Relaxed structures: C6FI2N3O6

Hydrostatic pressure was applied to C6FI2N3O6. The atoms and the lattice relaxed at each pressure.

C6FI2N3O6 (C2), relaxed in r2SCAN+D4 (our DFT code):
{"group": "C2", "cell": {"a": 10.616, "b": 8.721, "c": 6.375, "beta": 97.83}, "sites": [["C", "2b", 0, 0.0572, 0.5], ["C", "2b", 0, 0.3708, 0.5], ["C", "4c", 0.0691, 0.2918, 0.3633], ["C", "4c", 0.0704, 0.1312, 0.3611], ["F", "2b", 0, 0.5209, 0.5], ["I", "4c", 0.1802, 0.0034, 0.1766], ["N", "2b", 0, 0.8868, 0.5], ["N", "4c", 0.1372, 0.3842, 0.2235], ["O", "4c", 0.0757, 0.8241, 0.633], ["O", "4c", 0.1392, 0.3356, 0.0428], ["O", "4c", 0.1871, 0.5027, 0.2926]]}

C6FI2N3O6 (C2), at 0.5 GPa, relaxed in HSE06+D3 (VASP):
{"group": "C2", "cell": {"a": 10.701, "b": 8.633, "c": 6.312, "beta": 97.96}, "sites": [["C", "2b", 0, 0.0561, 0.5], ["C", "2b", 0, 0.3717, 0.5], ["C", "4c", 0.069, 0.2924, 0.3633], ["C", "4c", 0.0706, 0.1305, 0.3612], ["F", "2b", 0, 0.5237, 0.5], ["I", "4c", 0.1785, 0.0017, 0.177], ["N", "2b", 0, 0.8853, 0.5], ["N", "4c", 0.1365, 0.3851, 0.2231], ["O", "4c", 0.0751, 0.8219, 0.6348], ["O", "4c", 0.1394, 0.3357, 0.0414], ["O", "4c", 0.1855, 0.5052, 0.2922]]}

C6FI2N3O6 (C2), at 0.5 GPa, relaxed in rVV10 (our DFT code):
{"group": "C2", "cell": {"a": 10.41, "b": 8.618, "c": 6.237, "beta": 100.39}, "sites": [["C", "2b", 0, 0.0555, 0.5], ["C", "2b", 0, 0.3738, 0.5], ["C", "4c", 0.0694, 0.2939, 0.3613], ["C", "4c", 0.071, 0.1303, 0.3599], ["F", "2b", 0, 0.5279, 0.5], ["I", "4c", 0.1826, 0.9976, 0.174], ["N", "2b", 0, 0.8819, 0.5], ["N", "4c", 0.1366, 0.3873, 0.2183], ["O", "4c", 0.0814, 0.8173, 0.6404], ["O", "4c", 0.1431, 0.3307, 0.0351], ["O", "4c", 0.1832, 0.5143, 0.2831]]}

C6FI2N3O6 (C2), at 0.5 GPa, relaxed in r2SCAN+D3(BJ) (our DFT code):
{"group": "C2", "cell": {"a": 10.416, "b": 8.618, "c": 6.287, "beta": 99.57}, "sites": [["C", "2b", 0, 0.056, 0.5], ["C", "2b", 0, 0.3728, 0.5], ["C", "4c", 0.0693, 0.2931, 0.3625], ["C", "4c", 0.0708, 0.1305, 0.3608], ["F", "2b", 0, 0.5245, 0.5], ["I", "4c", 0.1809, 0.9995, 0.1772], ["N", "2b", 0, 0.8837, 0.5], ["N", "4c", 0.1361, 0.3863, 0.2203], ["O", "4c", 0.0799, 0.8203, 0.6352], ["O", "4c", 0.1406, 0.3326, 0.0402], ["O", "4c", 0.1828, 0.5102, 0.2856]]}

C6FI2N3O6 (C2), at 0.5 GPa, relaxed in r2SCAN+D4 (our DFT code):
{"group": "C2", "cell": {"a": 10.423, "b": 8.617, "c": 6.284, "beta": 99.41}, "sites": [["C", "2b", 0, 0.056, 0.5], ["C", "2b", 0, 0.3727, 0.5], ["C", "4c", 0.0693, 0.293, 0.3623], ["C", "4c", 0.0707, 0.1305, 0.3605], ["F", "2b", 0, 0.5244, 0.5], ["I", "4c", 0.181, 0.9999, 0.1768], ["N", "2b", 0, 0.8838, 0.5], ["N", "4c", 0.1363, 0.3862, 0.2204], ["O", "4c", 0.0795, 0.8203, 0.6354], ["O", "4c", 0.1407, 0.3329, 0.0399], ["O", "4c", 0.1834, 0.5097, 0.2862]]}

C6FI2N3O6 (C2), at 0.5 GPa, relaxed in optB88-vdW (CP2K):
{"group": "C2", "cell": {"a": 10.443, "b": 8.561, "c": 6.244, "beta": 100.45}, "sites": [["C", "2b", 0, 0.0546, 0.5], ["C", "2b", 0, 0.3749, 0.5], ["C", "4c", 0.069, 0.2948, 0.361], ["C", "4c", 0.0707, 0.1299, 0.3601], ["F", "2b", 0, 0.5304, 0.5], ["I", "4c", 0.1832, 0.9946, 0.175], ["N", "2b", 0, 0.8806, 0.5], ["N", "4c", 0.1347, 0.3884, 0.2172], ["O", "4c", 0.0822, 0.8156, 0.6404], ["O", "4c", 0.1414, 0.3296, 0.0343], ["O", "4c", 0.1804, 0.5179, 0.2801]]}

C6FI2N3O6 (C2), at 1 GPa, relaxed in HSE06+D3 (VASP):
{"group": "C2", "cell": {"a": 10.498, "b": 8.558, "c": 6.253, "beta": 99.23}, "sites": [["C", "2b", 0, 0.0553, 0.5], ["C", "2b", 0, 0.373, 0.5], ["C", "4c", 0.0693, 0.2933, 0.3625], ["C", "4c", 0.0709, 0.13, 0.3606], ["F", "2b", 0, 0.5262, 0.5], ["I", "4c", 0.179, 0.9989, 0.1767], ["N", "2b", 0, 0.8832, 0.5], ["N", "4c", 0.1362, 0.3866, 0.2208], ["O", "4c", 0.0779, 0.8192, 0.6373], ["O", "4c", 0.141, 0.3334, 0.0398], ["O", "4c", 0.183, 0.5108, 0.287]]}

C6FI2N3O6 (C2), at 1 GPa, relaxed in rVV10 (our DFT code):
{"group": "C2", "cell": {"a": 10.306, "b": 8.556, "c": 6.188, "beta": 101.25}, "sites": [["C", "2b", 0, 0.0548, 0.5], ["C", "2b", 0, 0.3749, 0.5], ["C", "4c", 0.0696, 0.2946, 0.3608], ["C", "4c", 0.0713, 0.1298, 0.3595], ["F", "2b", 0, 0.5299, 0.5], ["I", "4c", 0.1827, 0.9954, 0.1738], ["N", "2b", 0, 0.8802, 0.5], ["N", "4c", 0.1361, 0.3885, 0.2165], ["O", "4c", 0.0835, 0.8152, 0.6419], ["O", "4c", 0.1439, 0.3294, 0.0337], ["O", "4c", 0.181, 0.5182, 0.2791]]}

C6FI2N3O6 (C2), at 1 GPa, relaxed in r2SCAN+D3(BJ) (our DFT code):
{"group": "C2", "cell": {"a": 10.324, "b": 8.546, "c": 6.206, "beta": 100.61}, "sites": [["C", "2b", 0, 0.0551, 0.5], ["C", "2b", 0, 0.3741, 0.5], ["C", "4c", 0.0694, 0.2939, 0.3617], ["C", "4c", 0.071, 0.1299, 0.3601], ["F", "2b", 0, 0.5269, 0.5], ["I", "4c", 0.1813, 0.9973, 0.1769], ["N", "2b", 0, 0.8817, 0.5], ["N", "4c", 0.1355, 0.3876, 0.2179], ["O", "4c", 0.0822, 0.8177, 0.6374], ["O", "4c", 0.1413, 0.3312, 0.0372], ["O", "4c", 0.1804, 0.5145, 0.2813]]}

C6FI2N3O6 (C2), at 1 GPa, relaxed in r2SCAN+D4 (our DFT code):
{"group": "C2", "cell": {"a": 10.311, "b": 8.546, "c": 6.212, "beta": 100.49}, "sites": [["C", "2b", 0, 0.0551, 0.5], ["C", "2b", 0, 0.374, 0.5], ["C", "4c", 0.0695, 0.2938, 0.3617], ["C", "4c", 0.071, 0.13, 0.36], ["F", "2b", 0, 0.5268, 0.5], ["I", "4c", 0.1814, 0.9975, 0.1766], ["N", "2b", 0, 0.8817, 0.5], ["N", "4c", 0.1358, 0.3875, 0.2181], ["O", "4c", 0.082, 0.8178, 0.6374], ["O", "4c", 0.1417, 0.3312, 0.0375], ["O", "4c", 0.1808, 0.5143, 0.2816]]}

C6FI2N3O6 (C2), at 1 GPa, relaxed in optB88-vdW (CP2K):
{"group": "C2", "cell": {"a": 10.352, "b": 8.516, "c": 6.19, "beta": 101.22}, "sites": [["C", "2b", 0, 0.0542, 0.5], ["C", "2b", 0, 0.3758, 0.5], ["C", "4c", 0.0692, 0.2953, 0.3605], ["C", "4c", 0.071, 0.1297, 0.3597], ["F", "2b", 0, 0.532, 0.5], ["I", "4c", 0.1838, 0.9931, 0.1752], ["N", "2b", 0, 0.8796, 0.5], ["N", "4c", 0.1342, 0.3891, 0.2152], ["O", "4c", 0.0831, 0.8142, 0.6439], ["O", "4c", 0.1414, 0.3282, 0.0321], ["O", "4c", 0.179, 0.5206, 0.2762]]}

C6FI2N3O6 (C2), at 2 GPa, relaxed in HSE06+D3 (VASP) (doubtful: two programs disagree under rVV10):
{"group": "C2", "cell": {"a": 10.369, "b": 8.455, "c": 6.092, "beta": 101.21}, "sites": [["C", "2b", 0, 0.0541, 0.5], ["C", "2b", 0, 0.3749, 0.5], ["C", "4c", 0.0693, 0.2945, 0.3609], ["C", "4c", 0.0707, 0.1292, 0.3588], ["F", "2b", 0, 0.5296, 0.5], ["I", "4c", 0.1783, 0.9951, 0.1747], ["N", "2b", 0, 0.8803, 0.5], ["N", "4c", 0.1348, 0.3886, 0.2161], ["O", "4c", 0.0826, 0.8157, 0.6404], ["O", "4c", 0.1427, 0.3303, 0.0342], ["O", "4c", 0.1774, 0.5182, 0.2788]]}

C6FI2N3O6 (C2), at 2 GPa, relaxed in rVV10 (our DFT code) (doubtful: two programs disagree under rVV10):
{"group": "C2", "cell": {"a": 10.228, "b": 8.463, "c": 6.065, "beta": 102.66}, "sites": [["C", "2b", 0, 0.0538, 0.5], ["C", "2b", 0, 0.3765, 0.5], ["C", "4c", 0.0699, 0.2956, 0.3599], ["C", "4c", 0.0715, 0.1291, 0.3587], ["F", "2b", 0, 0.5328, 0.5], ["I", "4c", 0.1827, 0.9923, 0.1733], ["N", "2b", 0, 0.8778, 0.5], ["N", "4c", 0.135, 0.3902, 0.2131], ["O", "4c", 0.0867, 0.8122, 0.6452], ["O", "4c", 0.145, 0.3272, 0.0298], ["O", "4c", 0.1768, 0.524, 0.2724]]}

C6FI2N3O6 (C2), at 2 GPa, relaxed in r2SCAN+D3(BJ) (our DFT code) (doubtful: two programs disagree under rVV10):
{"group": "C2", "cell": {"a": 10.227, "b": 8.448, "c": 6.065, "beta": 102.33}, "sites": [["C", "2b", 0, 0.0539, 0.5], ["C", "2b", 0, 0.3758, 0.5], ["C", "4c", 0.0695, 0.295, 0.3604], ["C", "4c", 0.0708, 0.1291, 0.3585], ["F", "2b", 0, 0.5301, 0.5], ["I", "4c", 0.1804, 0.9939, 0.1749], ["N", "2b", 0, 0.8789, 0.5], ["N", "4c", 0.1341, 0.3894, 0.2139], ["O", "4c", 0.0863, 0.8144, 0.6403], ["O", "4c", 0.1426, 0.3289, 0.0324], ["O", "4c", 0.1755, 0.5209, 0.2742]]}

C6FI2N3O6 (C2), at 2 GPa, relaxed in r2SCAN+D4 (our DFT code):
{"group": "C2", "cell": {"a": 10.207, "b": 8.446, "c": 6.079, "beta": 102.09}, "sites": [["C", "2b", 0, 0.054, 0.5], ["C", "2b", 0, 0.3758, 0.5], ["C", "4c", 0.0697, 0.295, 0.3605], ["C", "4c", 0.071, 0.1292, 0.3587], ["F", "2b", 0, 0.5301, 0.5], ["I", "4c", 0.181, 0.994, 0.1751], ["N", "2b", 0, 0.879, 0.5], ["N", "4c", 0.1346, 0.3894, 0.2143], ["O", "4c", 0.0858, 0.8144, 0.6405], ["O", "4c", 0.1429, 0.329, 0.033], ["O", "4c", 0.1764, 0.5206, 0.2748]]}

C6FI2N3O6 (C2), at 2 GPa, relaxed in optB88-vdW (CP2K):
{"group": "C2", "cell": {"a": 10.249, "b": 8.442, "c": 6.08, "beta": 102.49}, "sites": [["C", "2b", 0, 0.0533, 0.5], ["C", "2b", 0, 0.3766, 0.5], ["C", "4c", 0.0697, 0.2959, 0.3598], ["C", "4c", 0.0715, 0.129, 0.3591], ["F", "2b", 0, 0.5338, 0.5], ["I", "4c", 0.184, 0.9903, 0.1745], ["N", "2b", 0, 0.8777, 0.5], ["N", "4c", 0.1334, 0.3906, 0.212], ["O", "4c", 0.086, 0.812, 0.647], ["O", "4c", 0.1426, 0.3268, 0.0281], ["O", "4c", 0.175, 0.5257, 0.2705]]}
